Relaxed structures: YBa2Cu3O7

Biaxial strain was applied to YBa2Cu3O7 in the (001) plane. Positive strain is tensile. The atoms and the rest of the lattice relaxed, so that the only stress is the imposed one.

YBa2Cu3O7 (Pmmm), -1% biaxial strain in the (001) plane, relaxed in r2SCAN:
{"group": "Pmmm", "cell": {"a": 3.773, "b": 3.834, "c": 11.742}, "sites": [["Ba", "2t", 0.5, 0.5, 0.1816], ["Cu", "1a", 0, 0, 0], ["Cu", "2q", 0, 0, 0.3546], ["O", "1e", 0, 0.5, 0], ["O", "2q", 0, 0, 0.1579], ["O", "2r", 0, 0.5, 0.3778], ["O", "2s", 0.5, 0, 0.3791], ["Y", "1h", 0.5, 0.5, 0.5]]}

YBa2Cu3O7 (Pmmm), -1% biaxial strain in the (001) plane, relaxed in PBEsol:
{"group": "Pmmm", "cell": {"a": 3.748, "b": 3.822, "c": 11.605}, "sites": [["Ba", "2t", 0.5, 0.5, 0.1813], ["Cu", "1a", 0, 0, 0], ["Cu", "2q", 0, 0, 0.3512], ["O", "1e", 0, 0.5, 0], ["O", "2q", 0, 0, 0.16], ["O", "2r", 0, 0.5, 0.377], ["O", "2s", 0.5, 0, 0.3789], ["Y", "1h", 0.5, 0.5, 0.5]]}

YBa2Cu3O7 (Pmmm), -0.5% biaxial strain in the (001) plane, relaxed in r2SCAN:
{"group": "Pmmm", "cell": {"a": 3.792, "b": 3.854, "c": 11.69}, "sites": [["Ba", "2t", 0.5, 0.5, 0.1817], ["Cu", "1a", 0, 0, 0], ["Cu", "2q", 0, 0, 0.3545], ["O", "1e", 0, 0.5, 0], ["O", "2q", 0, 0, 0.1585], ["O", "2r", 0, 0.5, 0.3777], ["O", "2s", 0.5, 0, 0.3787], ["Y", "1h", 0.5, 0.5, 0.5]]}

YBa2Cu3O7 (Pmmm), -0.5% biaxial strain in the (001) plane, relaxed in PBEsol:
{"group": "Pmmm", "cell": {"a": 3.767, "b": 3.841, "c": 11.554}, "sites": [["Ba", "2t", 0.5, 0.5, 0.1814], ["Cu", "1a", 0, 0, 0], ["Cu", "2q", 0, 0, 0.3513], ["O", "1e", 0, 0.5, 0], ["O", "2q", 0, 0, 0.1606], ["O", "2r", 0, 0.5, 0.3769], ["O", "2s", 0.5, 0, 0.3785], ["Y", "1h", 0.5, 0.5, 0.5]]}

YBa2Cu3O7 (Pmmm), +0.5% biaxial strain in the (001) plane, relaxed in r2SCAN:
{"group": "Pmmm", "cell": {"a": 3.83, "b": 3.893, "c": 11.59}, "sites": [["Ba", "2t", 0.5, 0.5, 0.1818], ["Cu", "1a", 0, 0, 0], ["Cu", "2q", 0, 0, 0.3542], ["O", "1e", 0, 0.5, 0], ["O", "2q", 0, 0, 0.1596], ["O", "2r", 0, 0.5, 0.3774], ["O", "2s", 0.5, 0, 0.378], ["Y", "1h", 0.5, 0.5, 0.5]]}

YBa2Cu3O7 (Pmmm), +0.5% biaxial strain in the (001) plane, relaxed in PBEsol:
{"group": "Pmmm", "cell": {"a": 3.805, "b": 3.88, "c": 11.455}, "sites": [["Ba", "2t", 0.5, 0.5, 0.1816], ["Cu", "1a", 0, 0, 0], ["Cu", "2q", 0, 0, 0.3516], ["O", "1e", 0, 0.5, 0], ["O", "2q", 0, 0, 0.1617], ["O", "2r", 0, 0.5, 0.3767], ["O", "2s", 0.5, 0, 0.3778], ["Y", "1h", 0.5, 0.5, 0.5]]}

YBa2Cu3O7 (Pmmm), +1% biaxial strain in the (001) plane, relaxed in r2SCAN:
{"group": "Pmmm", "cell": {"a": 3.849, "b": 3.912, "c": 11.542}, "sites": [["Ba", "2t", 0.5, 0.5, 0.1818], ["Cu", "1a", 0, 0, 0], ["Cu", "2q", 0, 0, 0.3542], ["O", "1e", 0, 0.5, 0], ["O", "2q", 0, 0, 0.1601], ["O", "2r", 0, 0.5, 0.3773], ["O", "2s", 0.5, 0, 0.3777], ["Y", "1h", 0.5, 0.5, 0.5]]}

YBa2Cu3O7 (Pmmm), +1% biaxial strain in the (001) plane, relaxed in PBEsol:
{"group": "Pmmm", "cell": {"a": 3.824, "b": 3.899, "c": 11.407}, "sites": [["Ba", "2t", 0.5, 0.5, 0.1817], ["Cu", "1a", 0, 0, 0], ["Cu", "2q", 0, 0, 0.3517], ["O", "1e", 0, 0.5, 0], ["O", "2q", 0, 0, 0.1622], ["O", "2r", 0, 0.5, 0.3766], ["O", "2s", 0.5, 0, 0.3774], ["Y", "1h", 0.5, 0.5, 0.5]]}

YBa2Cu3O7 (Pmmm), +1% biaxial strain in the (001) plane, other dimensions held, relaxed in r2SCAN:
{"group": "Pmmm", "cell": {"a": 3.849, "b": 3.912, "c": 11.64}, "sites": [["Ba", "2t", 0.5, 0.5, 0.1818], ["Cu", "1a", 0, 0, 0], ["Cu", "2q", 0, 0, 0.3548], ["O", "1e", 0, 0.5, 0], ["O", "2q", 0, 0, 0.1591], ["O", "2r", 0, 0.5, 0.3778], ["O", "2s", 0.5, 0, 0.3783], ["Y", "1h", 0.5, 0.5, 0.5]]}

YBa2Cu3O7 (Pmmm), +1% biaxial strain in the (001) plane, other dimensions held, relaxed in PBEsol:
{"group": "Pmmm", "cell": {"a": 3.824, "b": 3.899, "c": 11.504}, "sites": [["Ba", "2t", 0.5, 0.5, 0.1816], ["Cu", "1a", 0, 0, 0], ["Cu", "2q", 0, 0, 0.3518], ["O", "1e", 0, 0.5, 0], ["O", "2q", 0, 0, 0.1613], ["O", "2r", 0, 0.5, 0.377], ["O", "2s", 0.5, 0, 0.378], ["Y", "1h", 0.5, 0.5, 0.5]]}
